Relaxed structures: Nb2Se3

In Nb2Se3, every Nb atom was replaced by Sb or Ta. Each began in the structure of Nb2Se3, and the atoms and the lattice relaxed within its symmetry.

Sb2Se3 (P21/m), relaxed in PBE (GPAW):
{"group": "P2_1/m", "cell": {"a": 7.127, "b": 4.05, "c": 10.682, "beta": 98.1}, "sites": [["Sb", "2e", 0.1415, 0.75, 0.6375], ["Sb", "2e", 0.2628, 0.75, 0.0006], ["Se", "2e", 0.0559, 0.25, 0.825], ["Se", "2e", 0.2195, 0.25, 0.4609], ["Se", "2e", 0.4566, 0.25, 0.1513]]}

Ta2Se3 (P21/m), relaxed in PBE (GPAW):
{"group": "P2_1/m", "cell": {"a": 6.644, "b": 3.415, "c": 9.281, "beta": 104.26}, "sites": [["Se", "2e", 0.0281, 0.25, 0.8427], ["Se", "2e", 0.2719, 0.25, 0.4861], ["Se", "2e", 0.4778, 0.25, 0.2058], ["Ta", "2e", 0.1136, 0.75, 0.635], ["Ta", "2e", 0.3206, 0.75, 0.0006]]}
